Sr4RhVO8 (P4/mmm)

The starting structure is that of Sr4RuMnO8 (P4/mmm), with Mn replaced by V, and Ru replaced by Rh.

Method
VASP relaxed the atoms and the lattice in PBE+U, with PBE PAW potentials (O, V_pv, Sr_sv, Rh_pv), a 520 eV cutoff, Gaussian smearing of 0.05 eV, U = 3.25 eV on V d and 4×4×2 k-points along the computed cell's own vectors. r2SCAN was run once at that geometry, with no U, from the same starting spins. The spins are collinear and spin–orbit coupling is left out, so no moment has an orbital part. An atom's moment is the part within a sphere round it, so the atoms' moments needn't add up to the cell's. In a test, such moments on V to Ni lay typically 0.2 to 0.4 μB from measured ordered moments. In a test, a search of spin orders like the one below ended with antiparallel spins for three in four known antiferromagnets, and with parallel ones for seven in eight ferromagnets.

Computing times, on virtual CPUs of a shared server
Method | k-points | Work | Runs | Total CPU time
PBE+U (VASP) | 4×4×2 | 1 cell of 28 atoms, relaxed | 11 | 12 h
r2SCAN (VASP) | 4×4×2 | 1 cell of 28 atoms, fixed geometry | 1 | 1.9 h
A total includes any relaxation, mostly from another method's geometry, and further runs for band edges, spin states, other properties or references, whose cells and meshes can differ.

In a metal, r2SCAN tends to overstate moments. The PBE+U formation energy is against the pure elements, each relaxed by the same method but with no U on V. It includes the fitted corrections of Wang et al. (2021) that the Materials Project uses: −0.687 eV for each O and −1.700 eV for each V. In a test on known compounds, such values lay typically 0.05 eV per atom from measured enthalpies, and over 0.18 in one case of ten. It doesn't show whether the crystal is stable against other compounds.

Structure
The crystal is tetragonal (P4/mmm). Its 28-atom cell in extended XYZ format, in Å:
28
Lattice="-3.9379 -3.9379 0 -3.9379 3.9379 0 0 0 -12.5564" pbc="T T T"
O -5.907 0 -6.278
O -3.938 -1.969 0
O -5.907 0 0
O -3.938 -1.969 -6.278
O -1.969 -1.969 -8.345
O 0 0 -1.933
O 0 0 -10.624
O -1.969 -1.969 -4.211
O -1.969 0 -6.278
O -3.938 1.969 0
O -1.969 0 0
O -3.938 1.969 -6.278
O -1.969 1.969 -8.345
O -3.938 0 -1.933
O -3.938 0 -10.624
O -1.969 1.969 -4.211
V 0 0 0
V -3.938 0 0
Sr -1.969 -1.969 -10.785
Sr 0 0 -4.452
Sr 0 0 -8.105
Sr -1.969 -1.969 -1.771
Sr -1.969 1.969 -10.785
Sr -3.938 0 -4.452
Sr -3.938 0 -8.105
Sr -1.969 1.969 -1.771
Rh -1.969 -1.969 -6.278
Rh -1.969 1.969 -6.278

Spin moments in μB, in the same order of atoms:
PBE+U: 0.00 0.00 0.00 0.00 0.00 −0.03 −0.03 0.00 0.00 0.00 0.00 0.00 0.00 0.03 0.03 0.00 0.90 −0.90 0.00 0.00 0.00 0.00 0.00 0.00 0.00 0.00 0.00 0.00
r2SCAN: 0.00 0.00 0.00 0.00 0.00 0.00 0.00 0.00 0.00 0.00 0.00 0.00 0.00 0.00 0.00 0.00 0.00 0.00 0.00 0.00 0.00 0.00 0.00 0.00 0.00 0.00 0.00 0.00

Results
Property | Method and value
Net spin moment of the 28-atom cell | PBE+U gives 0.00 μB, r2SCAN gives 0.00 μB
Formation energy | PBE+U gives −2.693 eV/atom
Volume | PBE+U gives 13.91 Å³ per atom

In PBE+U the state given has antiparallel spins that cancel, and no gap or one of under 0.1 eV. Its spins started with sizes of 3 μB on V. The cell was doubled to hold this order. The crystal was first relaxed from a start with parallel spins, and two other patterns of signs were then tried at that geometry. The lower lay 234 meV per atom of V below the first state, so it was relaxed in its turn and is the one given. The first had no atom with a moment of 0.1 μB or more, with a net moment of 0.00 μB for this cell. An order that wasn't tried may lie lower. The relaxation kept the symmetry of the atoms and their starting spins. Any distortions of under 0.02 Å were then averaged out. r2SCAN reached another spin state than PBE+U did.